Relaxed structures: Ga3BN3P

One point defect at a time was put into Ga3BN3P: N-on-P antisite; Ga vacancy (site 3 of 3); H interstitial. The perfect cell has 32 atoms. Its lattice was held, and the atoms relaxed.

A neutral N-on-P antisite in Ga3BN3P (P3m1), 32-atom cell, relaxed in r2SCAN:
{"group": "P3m1", "cell": {"a": 6.364, "c": 10.554}, "sites": [["B", "1b", "1/3", "2/3", 0.4705], ["B", "3d", 0.3018, 0.1509, 0.4742], ["Ga", "1a", 0, 0, 0.2553], ["Ga", "1a", 0, 0, 0.7421], ["Ga", "1b", "1/3", "2/3", 0.0128], ["Ga", "3d", 0.0034, 0.5017, 0.7617], ["Ga", "3d", 0.3311, 0.1655, 0.0064], ["Ga", "3d", 0.5009, 0.0019, 0.2588], ["N", "1a", 0, 0, 0.0711], ["N", "1a", 0, 0, 0.5254], ["N", "1b", "1/3", "2/3", 0.3189], ["N", "1b", "1/3", "2/3", 0.8294], ["N", "3d", 0.3273, 0.1637, 0.324], ["N", "3d", 0.3279, 0.164, 0.8197], ["N", "3d", 0.5015, 0.003, 0.0724], ["P", "3d", 0.0053, 0.5026, 0.5409]]}

A neutral N-on-P antisite in Ga3BN3P (P3m1), 32-atom cell, relaxed in PBEsol:
{"group": "P3m1", "cell": {"a": 6.358, "c": 10.551}, "sites": [["B", "1a", 0, 0, 0.4703], ["B", "3d", 0.5167, 0.0334, 0.4747], ["Ga", "1a", 0, 0, 0.0129], ["Ga", "1c", "2/3", "1/3", 0.255], ["Ga", "1c", "2/3", "1/3", 0.7413], ["Ga", "3d", 0.1649, 0.3298, 0.7613], ["Ga", "3d", 0.1677, 0.3354, 0.2591], ["Ga", "3d", 0.5011, 0.0022, 0.0061], ["N", "1a", 0, 0, 0.3194], ["N", "1a", 0, 0, 0.8294], ["N", "1c", "2/3", "1/3", 0.071], ["N", "1c", "2/3", "1/3", 0.5248], ["N", "3d", 0.1683, 0.3365, 0.0726], ["N", "3d", 0.5028, 0.0055, 0.8193], ["N", "3d", 0.5031, 0.0063, 0.3248], ["P", "3d", 0.1642, 0.3283, 0.5406]]}

A neutral Ga vacancy (site 3 of 3) in Ga3BN3P (P3m1), 32-atom cell, spin-polarized, relaxed in r2SCAN:
{"group": "P3m1", "cell": {"a": 6.364, "c": 10.554}, "sites": [["B", "1a", 0, 0, 0.4643], ["B", "3d", 0, 0.5, 0.4647], ["Ga", "1c", "2/3", "1/3", 0.2528], ["Ga", "1c", "2/3", "1/3", 0.7645], ["Ga", "3d", 0.1636, 0.3272, 0.7699], ["Ga", "3d", 0.1669, 0.3338, 0.2521], ["Ga", "3d", 0.5019, 0.0037, 0.0069], ["N", "1a", 0, 0, 0.3179], ["N", "1a", 0, 0, 0.8173], ["N", "1c", "2/3", "1/3", 0.0712], ["N", "3d", 0.1818, 0.3636, 0.0747], ["N", "3d", 0.5005, 0.001, 0.8242], ["N", "3d", 0.5007, 0.0014, 0.3199], ["P", "1c", "2/3", "1/3", 0.541], ["P", "3d", 0.1671, 0.3343, 0.5414]]}

A neutral Ga vacancy (site 3 of 3) in Ga3BN3P (P3m1), 32-atom cell, spin-polarized, relaxed in PBEsol:
{"group": "P3m1", "cell": {"a": 6.358, "c": 10.551}, "sites": [["B", "1a", 0, 0, 0.4652], ["B", "3d", 0.5001, 0.0002, 0.465], ["Ga", "1c", "2/3", "1/3", 0.2528], ["Ga", "1c", "2/3", "1/3", 0.7648], ["Ga", "3d", 0.1652, 0.3304, 0.7694], ["Ga", "3d", 0.1665, 0.3331, 0.251], ["Ga", "3d", 0.5012, 0.0023, 0.0084], ["N", "1a", 0, 0, 0.3196], ["N", "1a", 0, 0, 0.8128], ["N", "1c", "2/3", "1/3", 0.0714], ["N", "3d", 0.1789, 0.3579, 0.0738], ["N", "3d", 0.5006, 0.0011, 0.8247], ["N", "3d", 0.5006, 0.0011, 0.3206], ["P", "1c", "2/3", "1/3", 0.5412], ["P", "3d", 0.1673, 0.3346, 0.5415]]}

A neutral H interstitial in Ga3BN3P (P3m1), 32-atom cell, relaxed in r2SCAN:
33
Lattice="3.1819 -5.5112 0 -6.3638 0 0 0 0 -10.5544" pbc="T T T"
N -1.554 -4.605 -8.724
N 1.585 -4.598 -8.716
N -3.169 -1.866 -8.678
N 0.009 -1.84 -8.701
Ga -3.165 -5.493 -8.103
Ga -1.57 -2.778 -8.022
Ga 1.591 -2.769 -8.02
Ga -3.166 -0.024 -8.035
P -3.154 -5.088 -5.841
P -1.608 -2.849 -5.657
P 1.562 -2.733 -5.657
P -3.14 -0.038 -5.672
H -0.33 -1.067 -5.468
B -1.545 -4.652 -4.906
B 1.584 -4.551 -4.933
B -3.172 -1.872 -4.918
B -0.036 -2.087 -4.809
N 1.61 -4.629 -3.352
N -1.577 -4.651 -3.335
N -3.17 -1.878 -3.334
N 0.003 -1.922 -3.297
Ga -1.602 -2.815 -2.654
Ga 1.619 -2.804 -2.653
Ga 0.009 -0.056 -2.701
Ga -3.16 -0.044 -2.677
N 0.01 -0.032 -0.753
N -1.586 -2.79 -0.727
N 1.606 -2.784 -0.727
N -3.165 -0.039 -0.743
Ga -1.572 -4.628 -0.099
Ga 1.599 -4.622 -0.093
Ga -3.17 -1.87 -0.065
Ga 0.008 -1.866 -0.087

A neutral H interstitial in Ga3BN3P (P3m1), 32-atom cell, relaxed in PBEsol:
33
Lattice="3.179 -5.5062 0 -6.358 0 0 0 0 -10.5511" pbc="T T T"
N -1.549 -4.601 -8.717
N 1.588 -4.594 -8.708
N -3.163 -1.864 -8.672
N 0.011 -1.838 -8.692
Ga -3.158 -5.489 -8.094
Ga -1.566 -2.777 -8.015
Ga 1.594 -2.767 -8.014
Ga -3.16 -0.024 -8.027
P -3.145 -5.091 -5.826
P -1.614 -2.866 -5.655
P 1.562 -2.724 -5.657
P -3.127 -0.042 -5.668
H -0.417 -1.091 -5.512
B -1.534 -4.664 -4.894
B 1.584 -4.541 -4.926
B -3.165 -1.875 -4.916
B -0.039 -2.08 -4.821
N 1.608 -4.618 -3.354
N -1.569 -4.644 -3.334
N -3.165 -1.874 -3.34
N 0.002 -1.909 -3.312
Ga -4.742 -2.794 -2.655
Ga -1.597 -2.808 -2.655
Ga -3.152 -0.043 -2.672
Ga 0.011 -0.049 -2.699
N 0.012 -0.029 -0.752
N -4.752 -2.778 -0.727
N -1.581 -2.785 -0.728
N -3.158 -0.038 -0.74
Ga -1.568 -4.623 -0.097
Ga 1.601 -4.615 -0.09
Ga -3.164 -1.867 -0.063
Ga 0.01 -1.862 -0.082
